Relaxed structures: In2Ga5P7

The amount of Hg in In2Ga5P7 was varied, by putting it in place of one Ga atom (site 1 of 3) in cells of 28 and 14 atoms. In each cell the atoms and the lattice relaxed.

Hg substituting for Ga (site 1 of 3) in In2Ga5P7 (Imm2), 10% Hg, spin-polarized, relaxed in r2SCAN:
28
Lattice="3.9657 -0.0018 5.5587 3.9671 0.0019 -5.5597 -1.9834 13.9852 2.7753" pbc="T T T"
P 3.96 0.005 -4.104
Ga 5.951 0.007 -2.751
In 1.984 8.171 -2.77
Ga 1.984 12.096 -2.753
P 1.984 5.988 -1.559
P 1.982 1.789 -1.315
P 5.95 1.932 -1.34
P 1.982 10.232 -1.305
Ga 0.012 1.897 0.013
Ga 3.955 1.887 0.013
In 0.014 5.921 -0.021
In 3.953 5.933 -0.018
Ga -0.004 10.138 0.012
Ga 3.971 10.174 0.011
Ga 0 13.915 0.037
P -0.007 8.136 1.239
P 3.972 8.161 1.237
P 0.1 3.812 1.362
P 3.865 3.812 1.359
P 3.968 12.071 1.448
P -0.002 12.011 1.457
Ga 1.983 3.821 2.755
Hg 5.949 3.802 2.77
In 1.983 8.068 2.774
Ga 1.984 12.058 2.806
P 1.983 5.834 4.005
P 1.984 10.165 4.237
P 1.989 13.966 4.226

Hg substituting for Ga (site 1 of 3) in In2Ga5P7 (Imm2), 10% Hg, spin-polarized, relaxed in PBEsol:
28
Lattice="3.9499 -0.002 5.5377 3.9561 0.0018 -5.5421 -1.9784 13.9287 2.7663" pbc="T T T"
P 3.948 0.007 -4.091
In 1.979 8.134 -2.757
Ga 5.932 0.009 -2.747
Ga 1.978 12.048 -2.746
P 1.976 5.953 -1.559
P 1.976 1.792 -1.316
P 5.931 1.927 -1.338
P 1.974 10.188 -1.301
Ga 0.014 1.892 0.009
Ga 3.942 1.882 0.009
In 0.018 5.898 -0.02
In 3.937 5.909 -0.019
Ga -0.004 10.094 0.012
Ga 3.958 10.131 0.01
Ga 0.001 13.86 0.035
P -0.009 8.098 1.238
P 3.958 8.123 1.233
P 0.089 3.8 1.361
P 3.859 3.8 1.357
P 3.953 12.023 1.442
P -0.004 11.962 1.453
Ga 1.975 3.807 2.742
Hg 5.928 3.785 2.75
In 1.975 8.032 2.765
Ga 1.976 12.009 2.795
P 1.973 5.812 3.994
P 1.975 10.121 4.221
P 1.98 13.912 4.211

Hg substituting for Ga (site 1 of 3) in In2Ga5P7 (Imm2), 20% Hg, relaxed in r2SCAN:
14
Lattice="3.9421 0 0 0 -0.0032 5.6384 -1.9711 -14.0692 -2.8112" pbc="T T T"
P 1.971 -10.232 -1.566
Hg 0 -10.262 0.009
In 0 -5.859 0.028
Ga 0 -1.919 0.047
P 0 -8.056 1.244
P 0 -12.28 1.499
P 0 -3.788 1.509
P 0 -0.03 1.495
Ga 1.971 -12.228 2.83
In 1.971 -8.049 2.787
Ga 1.971 -3.847 2.854
Ga 1.971 -0.07 2.866
P 1.971 -5.847 4.096
P 1.971 -1.972 4.315

Hg substituting for Ga (site 1 of 3) in In2Ga5P7 (Imm2), 20% Hg, relaxed in PBEsol:
14
Lattice="3.9284 0 0 0 -0.0029 5.6165 -1.9642 -14.0033 -2.801" pbc="T T T"
P 1.964 -10.181 -1.547
Hg 0 -10.21 0.003
In 0 -5.836 0.031
Ga 0 -1.909 0.044
P 0 -8.03 1.236
P 0 -12.21 1.488
P 0 -3.772 1.502
P 0 -0.027 1.488
Ga 1.964 -12.166 2.816
In 1.964 -8.015 2.778
Ga 1.964 -3.831 2.842
Ga 1.964 -0.068 2.852
P 1.964 -5.826 4.083
P 1.964 -1.961 4.298
